Relaxed structures: Ti2O3

Films of Ti2O3 with (0001) faces were cut to different thicknesses. Each has the bulk's composition, and bare surfaces. The in-plane lattice was held at the bulk's, and all atoms relaxed.

Ti2O3 (R-3c), relaxed in PBE (VASP):
{"group": "R-3c", "cell": {"a": 5.105, "c": 14.023}, "sites": [["O", "18e", 0, 0.3122, 0.75], ["Ti", "12c", 0, 0, 0.1546]]}

The (0001) surface of Ti2O3 (R-3c), 4.7 Å film, relaxed in PBE (VASP):
10
Lattice="5.1047 0 0 -2.5524 4.4208 0 0 0 17.3357" pbc="T T F"
Ti 2.552 1.474 7.286
O -0.716 1.474 7.468
O 1.634 3.064 7.468
O -0.918 4.304 7.468
Ti 0 0 8.668
Ti 0 2.947 8.668
O 0.716 1.474 9.867
O -1.634 3.064 9.867
O 0.918 4.304 9.867
Ti 2.552 1.474 10.049

The (0001) surface of Ti2O3 (R-3c), 7.0 Å film, relaxed in PBE (VASP):
15
Lattice="5.1047 0 0 -2.5524 4.4208 0 0 0 19.6729" pbc="T T F"
Ti 2.552 1.474 7.013
O -0.782 1.433 7.487
O 1.702 3.027 7.487
O -0.92 4.381 7.487
Ti 0 2.947 8.553
Ti 0 0 8.735
O 0.827 1.515 9.836
O -1.654 2.947 9.836
O 0.827 4.38 9.836
Ti 2.552 1.474 10.938
Ti 0 2.947 11.12
O 1.771 0.04 12.186
O 4.185 1.513 12.186
O 1.702 2.867 12.186
Ti 0 0 12.66

The (0001) surface of Ti2O3 (R-3c), 9.3 Å film, relaxed in PBE (VASP):
20
Lattice="5.1047 0 0 -2.5524 4.4208 0 0 0 22.0101" pbc="T T F"
Ti 2.552 1.474 6.998
O -0.785 1.43 7.489
O 1.706 3.026 7.489
O -0.921 4.385 7.489
Ti 0 2.947 8.548
Ti 0 0 8.745
O 0.789 1.539 9.836
O -1.614 2.968 9.836
O 0.825 4.335 9.836
Ti 2.552 1.474 10.817
Ti 0 2.947 11.193
O 1.728 0.086 12.174
O 4.166 1.453 12.174
O 1.763 2.882 12.174
Ti 0 0 13.265
Ti 2.552 1.474 13.462
O 3.474 0.035 14.521
O 0.846 1.395 14.521
O 3.337 2.991 14.521
Ti 0 2.947 15.012
